Relaxed structures: Sr8Te3SeH8

In Sr8Te3SeH8, every Sr atom was replaced by Ca, Ba or Pb. Each began in the structure of Sr8Te3SeH8, and the atoms and the lattice relaxed within its symmetry.

Sr8Te3SeH8 (C2/m), relaxed in PBEsol (VASP):
{"group": "C2/m", "cell": {"a": 11.526, "b": 11.528, "c": 7.008, "beta": 114.17}, "sites": [["H", "4h", 0, 0.1233, 0.5], ["H", "4h", 0, 0.3735, 0.5], ["H", "8j", 0.2498, 0.1249, 0.5056], ["Se", "2a", 0, 0, 0], ["Sr", "4i", 0.1757, 0, 0.7187], ["Sr", "4i", 0.1795, 0.5, 0.7057], ["Sr", "8j", 0.0722, 0.2465, 0.2881], ["Te", "2b", 0, 0.5, 0], ["Te", "4e", 0.25, 0.25, 0]]}

Ca8Te3SeH8 (C2/m), held on the lattice of Sr8Te3SeH8, relaxed in PBEsol (VASP):
{"group": "C2/m", "cell": {"a": 11.529, "b": 11.531, "c": 7.006, "beta": 114.18}, "sites": [["Ca", "4i", 0.1735, 0, 0.7095], ["Ca", "4i", 0.1769, 0.5, 0.6967], ["Ca", "8j", 0.0746, 0.2467, 0.2971], ["H", "4h", 0, 0.1235, 0.5], ["H", "4h", 0, 0.3735, 0.5], ["H", "8j", 0.2491, 0.1249, 0.5025], ["Se", "2a", 0, 0, 0], ["Te", "2b", 0, 0.5, 0], ["Te", "4e", 0.25, 0.25, 0]]}
